Relaxed structures: CdGeO3

Biaxial strain was applied to CdGeO3 in the (0001) plane. Positive strain is tensile. Indices refer to the conventional cell of the ordered crystal (R-3c). The atoms and the rest of the lattice relaxed, so that the only stress is the imposed one.

CdGeO3 (R-3c), -2% biaxial strain in the (0001) plane, relaxed in PBEsol (VASP):
{"group": "R-3c", "cell": {"a": 5.173, "c": 13.117}, "sites": [["Cd", "6a", 0, 0, 0.25], ["Ge", "6b", 0, 0, 0], ["O", "18e", 0, 0.4166, 0.25]]}

CdGeO3 (R-3c), -2% biaxial strain in the (0001) plane, relaxed in r2SCAN (VASP):
{"group": "R-3c", "cell": {"a": 5.175, "c": 13.129}, "sites": [["Cd", "6a", 0, 0, 0.25], ["Ge", "6b", 0, 0, 0], ["O", "18e", 0, 0.4193, 0.25]]}

CdGeO3 (R-3c), -1% biaxial strain in the (0001) plane, relaxed in PBEsol (VASP):
{"group": "R-3c", "cell": {"a": 5.226, "c": 13.022}, "sites": [["Cd", "6a", 0, 0, 0.25], ["Ge", "6b", 0, 0, 0], ["O", "18e", 0, 0.4153, 0.25]]}

CdGeO3 (R-3c), -1% biaxial strain in the (0001) plane, relaxed in r2SCAN (VASP):
{"group": "R-3c", "cell": {"a": 5.228, "c": 13.031}, "sites": [["Cd", "6a", 0, 0, 0.25], ["Ge", "6b", 0, 0, 0], ["O", "18e", 0, 0.4182, 0.25]]}

CdGeO3 (R-3c), +1% biaxial strain in the (0001) plane, relaxed in PBEsol (VASP):
{"group": "R-3c", "cell": {"a": 5.332, "c": 12.844}, "sites": [["Cd", "6a", 0, 0, 0.25], ["Ge", "6b", 0, 0, 0], ["O", "18e", 0, 0.413, 0.25]]}

CdGeO3 (R-3c), +1% biaxial strain in the (0001) plane, relaxed in r2SCAN (VASP):
{"group": "R-3c", "cell": {"a": 5.334, "c": 12.848}, "sites": [["Cd", "6a", 0, 0, 0.25], ["Ge", "6b", 0, 0, 0], ["O", "18e", 0, 0.4164, 0.25]]}

CdGeO3 (R-3c), +2% biaxial strain in the (0001) plane, relaxed in PBEsol (VASP):
{"group": "R-3c", "cell": {"a": 5.385, "c": 12.76}, "sites": [["Cd", "6a", 0, 0, 0.25], ["Ge", "6b", 0, 0, 0], ["O", "18e", 0, 0.412, 0.25]]}

CdGeO3 (R-3c), +2% biaxial strain in the (0001) plane, relaxed in r2SCAN (VASP):
{"group": "R-3c", "cell": {"a": 5.386, "c": 12.762}, "sites": [["Cd", "6a", 0, 0, 0.25], ["Ge", "6b", 0, 0, 0], ["O", "18e", 0, 0.4156, 0.25]]}

CdGeO3 (R-3c), +2% biaxial strain in the (0001) plane, other dimensions held, relaxed in PBEsol (VASP):
{"group": "R-3c", "cell": {"a": 5.385, "c": 12.932}, "sites": [["Cd", "6a", 0, 0, 0.25], ["Ge", "6b", 0, 0, 0], ["O", "18e", 0, 0.4121, 0.25]]}

CdGeO3 (R-3c), +2% biaxial strain in the (0001) plane, other dimensions held, relaxed in r2SCAN (VASP):
{"group": "R-3c", "cell": {"a": 5.386, "c": 12.937}, "sites": [["Cd", "6a", 0, 0, 0.25], ["Ge", "6b", 0, 0, 0], ["O", "18e", 0, 0.4157, 0.25]]}
